Crystal record: Mg2TbCo9 (P63/mmc)

The starting structure is that of Mg2NdCu9 (P63/mmc), with Nd replaced by Tb, and Cu replaced by Co.

Method
VASP relaxed the atoms and the lattice in PBE, with PBE PAW potentials (Mg, Co, Tb_3), a 520 eV cutoff, Gaussian smearing of 0.1 eV and 6×6×2 k-points along the computed cell's own vectors. The spins are collinear and spin–orbit coupling is left out, so no moment has an orbital part. An atom's moment is the part within a sphere round it, so the atoms' moments needn't add up to the cell's. In a test, such moments on V to Ni lay typically 0.2 to 0.4 μB from measured ordered moments.

Computing times, on virtual CPUs of a shared server
Method | k-points | Work | Runs | Total CPU time
PBE (VASP) | 6×6×2 | 1 cell of 24 atoms, relaxed | 2 | 81 min
A total includes any relaxation, mostly from another method's geometry, and further runs for band edges, spin states, other properties or references, whose cells and meshes can differ.

The 4f electrons of Tb are frozen in the core, as in Tb³⁺, so no computed moment includes theirs. By Hund's rules the free ion has 9 μB, from spin and orbit together, and a crystal's field can lower that. The PBE formation energy is against the pure elements, each relaxed by the same method, and has no fitted corrections. In a test on known compounds, such values lay typically 0.05 eV per atom from measured enthalpies, and over 0.18 in one case of ten. It doesn't show whether the crystal is stable against other compounds.

Structure
The crystal is hexagonal (P63/mmc). Its 24-atom cell in POSCAR format:
Mg2TbCo9
1.0
4.8924 0 0
-2.4462 4.237 0
0 0 15.6553
Mg Co Tb
4 18 2
Direct
0.3333 0.6667 0.9657
0.6667 0.3333 0.4657
0.3333 0.6667 0.5343
0.6667 0.3333 0.0343
0.6667 0.3333 0.75
0.3333 0.6667 0.25
0.831 0.6621 0.877
0.3379 0.169 0.877
0 0 0.25
0 0 0.75
0 0 0.5
0 0 0
0.3379 0.169 0.623
0.169 0.3379 0.123
0.169 0.831 0.123
0.831 0.169 0.623
0.831 0.6621 0.623
0.6621 0.831 0.377
0.169 0.3379 0.377
0.6621 0.831 0.123
0.169 0.831 0.377
0.831 0.169 0.877
0.3333 0.6667 0.75
0.6667 0.3333 0.25

Spin moments in μB, without the 4f electrons of Tb, in the same order of atoms:
PBE: −0.03 −0.03 −0.03 −0.03 1.50 1.50 1.50 1.50 1.53 1.53 1.55 1.55 1.50 1.50 1.50 1.50 1.50 1.50 1.50 1.50 1.50 1.50 −0.32 −0.32

Results
Property | Method and value
Net spin moment of the 24-atom cell, without the 4f electrons of Tb | PBE gives 25.53 μB
Formation energy | PBE gives −0.069 eV/atom
Volume | PBE gives 13.52 Å³ per atom

In PBE the state given has parallel spins, and no gap or one of under 0.1 eV. Its spins started with sizes of 2.5 μB on Co. The crystal was relaxed from a start with parallel spins. No other order was tried, so the true one is left open. The relaxation kept the symmetry of the atoms and their starting spins. Any distortions of under 0.02 Å were then averaged out.